Relaxed structures from a DFT study of Cl on P's site in BP (F-43m)

They can include metastable forms and reference structures, such as a clean host or a free molecule. Learned potentials proposed many of the starting structures, and made any amorphous part.

A periodic cell (B27ClP26, charge +1, net moment 1 μB), relaxed in HSE06:
54
Lattice="-6.8043 0 6.8043 0 6.8043 6.8043 -6.8043 6.8043 0" pbc="T T T"
B -2.273 0.004 2.27
B -4.534 2.267 2.271
B -2.268 4.537 2.284
B -4.479 6.714 2.35
B -0.107 2.357 2.374
P -3.403 3.398 3.397
P -5.677 5.648 3.417
P -7.956 7.927 3.418
B -4.535 0.012 4.544
B -6.791 2.267 4.541
B -9.069 4.54 4.536
B -4.534 4.543 4.532
B -0.007 4.536 4.538
B -6.798 6.806 4.546
B -2.267 6.797 4.535
B -9.066 9.073 4.534
B -4.537 9.067 4.544
P -5.664 3.423 5.651
P -7.936 5.671 5.666
P -3.4 5.671 5.668
P -10.186 7.944 5.654
P -5.668 7.938 5.668
P -7.934 10.203 5.668
B -4.311 2.499 6.612
B -0.105 6.686 6.743
B -6.792 4.544 6.804
B -9.069 6.814 6.805
B -4.533 6.806 6.806
B -6.801 9.073 6.808
B -2.276 9.067 6.808
B -4.537 11.33 6.808
B -9.058 11.351 6.807
P -7.942 3.41 7.906
P -10.196 5.662 7.911
P -5.665 5.677 7.931
P -7.932 7.939 7.931
P -3.404 7.937 7.934
P -10.178 10.234 7.929
P -5.666 10.198 7.934
Cl -12.575 7.804 8.042
P -7.956 12.452 7.95
B -4.529 4.545 9.063
B -6.8 6.808 9.072
B -9.065 9.077 9.065
B -6.798 11.33 9.075
P -7.931 5.675 10.197
P -5.666 7.937 10.2
P -10.2 7.958 10.199
P -12.449 10.216 10.203
P -7.936 10.205 10.205
P -10.207 12.477 10.204
P -7.945 7.953 12.461
P -10.201 10.209 12.463
P -12.457 12.461 12.46

A periodic cell (B27ClP26), relaxed in DD-RSH-CAM:
54
Lattice="-6.8043 0 6.8043 0 6.8043 6.8043 -6.8043 6.8043 0" pbc="T T T"
B -2.273 4.53 2.268
B -4.487 6.747 2.375
B -6.863 9.118 2.375
P -3.409 3.393 3.389
P -5.684 5.652 3.408
P -7.956 7.924 3.407
B -2.265 2.257 4.524
B -4.546 4.538 4.524
B 0 4.523 4.524
B -6.807 6.8 4.543
B -2.28 6.803 4.524
B -4.543 9.064 4.543
P -5.672 3.407 5.639
P -10.199 7.936 5.638
P -7.944 5.662 5.661
P -3.405 5.662 5.662
P -5.675 7.933 5.67
P -7.944 10.203 5.662
B -4.322 2.478 6.595
B -0.223 6.583 6.595
B -6.8 4.526 6.798
B -9.081 6.808 6.797
B -4.538 6.795 6.803
B -6.812 9.069 6.803
B -2.269 9.057 6.798
B -9.077 11.334 6.813
B -4.55 11.339 6.798
P -7.934 3.386 7.914
P -10.22 5.675 7.915
P -5.672 5.662 7.926
P -7.945 7.935 7.927
P -3.405 7.929 7.927
P -10.202 10.209 7.922
P -5.678 10.202 7.926
P -7.953 12.461 7.922
Cl -12.479 7.932 8.151
B -4.539 4.526 9.064
B -6.809 6.798 9.064
B -2.27 6.797 9.065
B -9.08 9.068 9.065
B -4.541 9.067 9.063
B -6.811 11.338 9.063
P -7.941 5.667 10.193
P -10.198 7.941 10.211
P -5.675 7.933 10.193
P -12.471 10.213 10.212
P -7.943 10.201 10.192
P -10.211 12.468 10.192
B -4.541 6.8 11.338
B -6.809 9.064 11.338
B -9.077 11.335 11.334
P -7.956 7.928 12.443
P -12.482 12.457 12.444
P -10.21 10.202 12.466

A periodic cell (B27ClP26, charge +1, net moment 1 μB), relaxed in DD-RSH-CAM:
54
Lattice="-6.8043 0 6.8043 0 6.8043 6.8043 -6.8043 6.8043 0" pbc="T T T"
B -2.273 0.004 2.269
B -4.534 2.267 2.271
B -2.268 4.538 2.284
B -0.11 2.363 2.38
B -4.476 6.715 2.351
P -3.402 3.398 3.396
P -5.678 5.65 3.415
P -7.955 7.927 3.417
B -4.537 0.011 4.544
B -6.792 2.266 4.541
B -9.069 4.539 4.536
B -4.532 4.542 4.532
B -0.007 4.536 4.538
B -6.798 6.806 4.546
B -2.267 6.797 4.535
B -9.067 9.074 4.535
B -4.537 9.068 4.545
P -5.667 3.423 5.651
P -7.936 5.671 5.666
P -3.4 5.671 5.668
P -10.186 7.941 5.654
P -5.668 7.938 5.668
P -7.934 10.203 5.667
B -4.316 2.494 6.618
B -0.111 6.68 6.736
B -6.793 4.544 6.805
B -9.068 6.813 6.807
B -4.533 6.806 6.806
B -6.801 9.072 6.808
B -2.276 9.067 6.808
B -9.06 11.349 6.806
B -4.537 11.331 6.808
P -7.941 3.41 7.907
P -10.196 5.662 7.912
P -5.665 5.677 7.931
P -7.932 7.939 7.931
P -3.404 7.937 7.934
P -10.179 10.233 7.933
P -5.666 10.198 7.933
P -7.955 12.452 7.949
Cl -12.556 7.815 8.029
B -4.53 4.546 9.065
B -6.801 6.807 9.073
B -9.064 9.076 9.066
B -6.798 11.331 9.075
P -7.931 5.674 10.197
P -5.666 7.938 10.199
P -10.199 7.958 10.2
P -12.45 10.216 10.204
P -7.935 10.206 10.205
P -10.206 12.478 10.204
P -7.946 7.952 12.461
P -10.201 10.209 12.464
P -12.458 12.46 12.46
